Relaxed structures: FeCoB

Biaxial strain was applied to FeCoB in the (001) plane. Positive strain is tensile. Indices refer to the conventional cell of the ordered crystal (Ima2). On the tetragonal axes of the simpler crystal in which Fe and Co aren't told apart, (001) is of the type {100}. The atoms and the rest of the lattice relaxed, so that the only stress is the imposed one.

FeCoB (Ima2), spin-polarized, relaxed in LDA (Quantum ESPRESSO):
{"group": "Ima2", "cell": {"a": 4.108, "b": 4.921, "c": 4.917}, "sites": [["B", "4a", 0, 0, 0.2485], ["Co", "4b", 0.25, 0.1631, 0.9162], ["Fe", "4b", 0.25, 0.6626, 0.0853]]}

FeCoB (Ima2), -1.5% biaxial strain in the (001) plane, spin-polarized, relaxed in LDA (Quantum ESPRESSO):
{"group": "Ima2", "cell": {"a": 4.047, "b": 4.847, "c": 4.986}, "sites": [["B", "4a", 0, 0, 0.2489], ["Co", "4b", 0.25, 0.161, 0.9159], ["Fe", "4b", 0.25, 0.6606, 0.0852]]}

FeCoB (Ima2), -0.75% biaxial strain in the (001) plane, spin-polarized, relaxed in LDA (Quantum ESPRESSO):
{"group": "Ima2", "cell": {"a": 4.077, "b": 4.884, "c": 4.951}, "sites": [["B", "4a", 0, 0, 0.2487], ["Co", "4b", 0.25, 0.162, 0.9161], ["Fe", "4b", 0.25, 0.6616, 0.0852]]}

FeCoB (Ima2), +0.75% biaxial strain in the (001) plane, spin-polarized, relaxed in LDA (Quantum ESPRESSO):
{"group": "Ima2", "cell": {"a": 4.139, "b": 4.958, "c": 4.885}, "sites": [["B", "4a", 0, 0, 0.2483], ["Co", "4b", 0.25, 0.1642, 0.9163], ["Fe", "4b", 0.25, 0.6636, 0.0854]]}

FeCoB (Ima2), +1.5% biaxial strain in the (001) plane, spin-polarized, relaxed in LDA (Quantum ESPRESSO):
{"group": "Ima2", "cell": {"a": 4.17, "b": 4.995, "c": 4.854}, "sites": [["B", "4a", 0, 0, 0.2481], ["Co", "4b", 0.25, 0.1654, 0.9164], ["Fe", "4b", 0.25, 0.6646, 0.0855]]}

FeCoB (Ima2), +1.5% biaxial strain in the (001) plane, other dimensions held, spin-polarized, relaxed in LDA (Quantum ESPRESSO):
{"group": "Ima2", "cell": {"a": 4.17, "b": 4.995, "c": 4.917}, "sites": [["B", "4a", 0, 0, 0.2481], ["Co", "4b", 0.25, 0.1647, 0.9168], ["Fe", "4b", 0.25, 0.6638, 0.085]]}
